Relaxed structures: SnSiGeAs4

Biaxial strain was applied to SnSiGeAs4 in the (001) plane. Positive strain is tensile. The atoms and the rest of the lattice relaxed, so that the only stress is the imposed one.

SnSiGeAs4 (P2), relaxed in PBE:
{"group": "P2", "cell": {"a": 5.44, "b": 11.338, "c": 5.673, "beta": 90.06}, "sites": [["As", "2e", 0.2845, 0.8618, 0.271], ["As", "2e", 0.2983, 0.646, 0.7419], ["As", "2e", 0.3017, 0.1253, 0.7159], ["As", "2e", 0.3178, 0.3669, 0.2714], ["Ge", "1a", 0, 0.7532, 0], ["Ge", "1b", 0, 0.9946, 0.5], ["Si", "1c", 0.5, 0.5063, 0], ["Si", "1c", 0.5, 0.9939, 0], ["Sn", "1a", 0, 0.247, 0], ["Sn", "1b", 0, 0.5048, 0.5]]}

SnSiGeAs4 (P2), -0.5% biaxial strain in the (001) plane, relaxed in PBE:
{"group": "P2", "cell": {"a": 5.413, "b": 11.281, "c": 5.697, "beta": 90.06}, "sites": [["As", "2e", 0.2851, 0.8615, 0.2706], ["As", "2e", 0.2989, 0.6463, 0.7424], ["As", "2e", 0.3025, 0.1258, 0.7162], ["As", "2e", 0.3186, 0.3664, 0.2711], ["Ge", "1a", 0, 0.7533, 0], ["Ge", "1b", 0, 0.9947, 0.5], ["Si", "1c", 0.5, 0.5061, 0], ["Si", "1c", 0.5, 0.9941, 0], ["Sn", "1a", 0, 0.247, 0], ["Sn", "1b", 0, 0.5047, 0.5]]}

SnSiGeAs4 (P2), -1% biaxial strain in the (001) plane, relaxed in PBE:
{"group": "P2", "cell": {"a": 5.386, "b": 11.225, "c": 5.722, "beta": 90.06}, "sites": [["As", "2e", 0.2857, 0.8613, 0.2702], ["As", "2e", 0.2995, 0.6465, 0.7428], ["As", "2e", 0.3033, 0.1263, 0.7165], ["As", "2e", 0.3194, 0.3659, 0.2708], ["Ge", "1a", 0, 0.7533, 0], ["Ge", "1b", 0, 0.9949, 0.5], ["Si", "1c", 0.5, 0.5059, 0], ["Si", "1c", 0.5, 0.9942, 0], ["Sn", "1a", 0, 0.247, 0], ["Sn", "1b", 0, 0.5046, 0.5]]}

SnSiGeAs4 (P2), -1.5% biaxial strain in the (001) plane, relaxed in PBE:
{"group": "P2", "cell": {"a": 5.358, "b": 11.168, "c": 5.747, "beta": 90.06}, "sites": [["As", "2e", 0.2863, 0.8612, 0.2698], ["As", "2e", 0.3002, 0.6467, 0.7432], ["As", "2e", 0.3041, 0.1267, 0.7168], ["As", "2e", 0.3202, 0.3655, 0.2707], ["Ge", "1a", 0, 0.7533, 0], ["Ge", "1b", 0, 0.995, 0.5], ["Si", "1c", 0.5, 0.5057, 0], ["Si", "1c", 0.5, 0.9944, 0], ["Sn", "1a", 0, 0.2469, 0], ["Sn", "1b", 0, 0.5045, 0.5]]}

SnSiGeAs4 (P2), -1.5% biaxial strain in the (001) plane, other dimensions held, relaxed in PBE:
{"group": "P2", "cell": {"a": 5.358, "b": 11.168, "c": 5.673, "beta": 90.06}, "sites": [["As", "2e", 0.2865, 0.861, 0.2717], ["As", "2e", 0.3006, 0.647, 0.7411], ["As", "2e", 0.3042, 0.127, 0.7149], ["As", "2e", 0.3207, 0.3651, 0.2725], ["Ge", "1a", 0, 0.7533, 0], ["Ge", "1b", 0, 0.9951, 0.5], ["Si", "1c", 0.5, 0.5058, 0], ["Si", "1c", 0.5, 0.9944, 0], ["Sn", "1a", 0, 0.247, 0], ["Sn", "1b", 0, 0.5043, 0.5]]}
